Relaxed structures: VMoPtNi

In VMoPtNi, one V atom in 8 was replaced by Ti, Fe or Nb. All runs used one cell of 32 atoms, in which the atoms and the lattice relaxed.

VMoPtNi (Pmmm), relaxed in HSE06:
{"group": "Pmmm", "cell": {"a": 3.578, "b": 3.754, "c": 3.952}, "sites": [["Mo", "1f", 0.5, 0.5, 0], ["Ni", "1g", 0, 0.5, 0.5], ["Pt", "1d", 0.5, 0, 0.5], ["V", "1a", 0, 0, 0]]}

Ti substituting for V in VMoPtNi (Pmmm), 1 in 8, relaxed in r2SCAN:
{"group": "Fmmm", "cell": {"a": 7.902, "b": 14.484, "c": 15.104}, "sites": [["Mo", "16m", 0, 0.1245, 0.375], ["Mo", "16m", 0, 0.1276, 0.1268], ["Ni", "16j", 0.25, 0.25, 0.1255], ["Ni", "16n", 0.2493, 0, 0.3741], ["Pt", "16k", 0.25, 0.125, 0.25], ["Pt", "16o", 0.2493, 0.1261, 0.5], ["Ti", "4a", 0, 0, 0], ["V", "4b", 0, 0, 0.5], ["V", "8c", 0, 0.25, 0.25], ["V", "8h", 0, 0.2494, 0], ["V", "8i", 0, 0, 0.2491]]}

Ti substituting for V in VMoPtNi (Pmmm), 1 in 8, relaxed in PBEsol:
{"group": "Fmmm", "cell": {"a": 7.839, "b": 14.465, "c": 15.023}, "sites": [["Mo", "16m", 0, 0.1246, 0.3749], ["Mo", "16m", 0, 0.1275, 0.1267], ["Ni", "16j", 0.25, 0.25, 0.1255], ["Ni", "16n", 0.2489, 0, 0.3741], ["Pt", "16k", 0.25, 0.125, 0.25], ["Pt", "16o", 0.249, 0.126, 0.5], ["Ti", "4a", 0, 0, 0], ["V", "4b", 0, 0, 0.5], ["V", "8c", 0, 0.25, 0.25], ["V", "8h", 0, 0.2494, 0], ["V", "8i", 0, 0, 0.249]]}

Fe substituting for V in VMoPtNi (Pmmm), 1 in 8, spin-polarized, relaxed in r2SCAN:
{"group": "Fmmm", "cell": {"a": 7.914, "b": 14.409, "c": 15.072}, "sites": [["Fe", "4a", 0, 0, 0], ["Mo", "16m", 0, 0.1243, 0.3747], ["Mo", "16m", 0, 0.1262, 0.1248], ["Ni", "16j", 0.25, 0.25, 0.1252], ["Ni", "16n", 0.2492, 0, 0.1256], ["Pt", "16k", 0.25, 0.125, 0.25], ["Pt", "16o", 0.2499, 0.125, 0], ["V", "4b", 0, 0, 0.5], ["V", "8c", 0, 0.25, 0.25], ["V", "8h", 0, 0.2484, 0.5], ["V", "8i", 0, 0, 0.2499]]}

Fe substituting for V in VMoPtNi (Pmmm), 1 in 8, spin-polarized, relaxed in PBEsol:
{"group": "Fmmm", "cell": {"a": 7.84, "b": 14.383, "c": 14.971}, "sites": [["Fe", "4a", 0, 0, 0], ["Mo", "16m", 0, 0.1248, 0.3747], ["Mo", "16m", 0, 0.1251, 0.1242], ["Ni", "16j", 0.25, 0.25, 0.1251], ["Ni", "16n", 0.2494, 0, 0.1252], ["Pt", "16k", 0.25, 0.125, 0.25], ["Pt", "16o", 0.25, 0.1245, 0.5], ["V", "4b", 0, 0, 0.5], ["V", "8c", 0, 0.25, 0.25], ["V", "8h", 0, 0.2485, 0.5], ["V", "8i", 0, 0, 0.2504]]}

Nb substituting for V in VMoPtNi (Pmmm), 1 in 8, relaxed in r2SCAN:
{"group": "Fmmm", "cell": {"a": 7.927, "b": 14.534, "c": 15.096}, "sites": [["Mo", "16m", 0, 0.1251, 0.3747], ["Mo", "16m", 0, 0.1281, 0.1273], ["Nb", "4a", 0, 0, 0], ["Ni", "16j", 0.25, 0.25, 0.1258], ["Ni", "16n", 0.2474, 0, 0.3742], ["Pt", "16k", 0.25, 0.125, 0.25], ["Pt", "16o", 0.2462, 0.1271, 0.5], ["V", "4b", 0, 0, 0.5], ["V", "8c", 0, 0.25, 0.25], ["V", "8h", 0, 0.2484, 0], ["V", "8i", 0, 0, 0.249]]}

Nb substituting for V in VMoPtNi (Pmmm), 1 in 8, relaxed in PBEsol:
{"group": "Fmmm", "cell": {"a": 7.863, "b": 14.512, "c": 15.007}, "sites": [["Mo", "16m", 0, 0.1251, 0.3746], ["Mo", "16m", 0, 0.128, 0.1272], ["Nb", "4a", 0, 0, 0], ["Ni", "16j", 0.25, 0.25, 0.1258], ["Ni", "16n", 0.2471, 0, 0.3742], ["Pt", "16k", 0.25, 0.125, 0.25], ["Pt", "16o", 0.2463, 0.127, 0.5], ["V", "4b", 0, 0, 0.5], ["V", "8c", 0, 0.25, 0.25], ["V", "8h", 0, 0.2486, 0], ["V", "8i", 0, 0, 0.2489]]}

Nb substituting for V in VMoPtNi (Pmmm), 1 in 8, relaxed in HSE06:
{"group": "Fmmm", "cell": {"a": 7.916, "b": 14.431, "c": 15.045}, "sites": [["Mo", "16m", 0, 0.1247, 0.3746], ["Mo", "16m", 0, 0.1285, 0.1274], ["Nb", "4a", 0, 0, 0], ["Ni", "16j", 0.25, 0.25, 0.1259], ["Ni", "16n", 0.2485, 0, 0.3744], ["Pt", "16k", 0.25, 0.1252, 0.25], ["Pt", "16o", 0.2464, 0.1274, 0.5], ["V", "4b", 0, 0, 0.5], ["V", "8c", 0, 0.25, 0.25], ["V", "8h", 0, 0.248, 0], ["V", "8i", 0, 0, 0.2499]]}
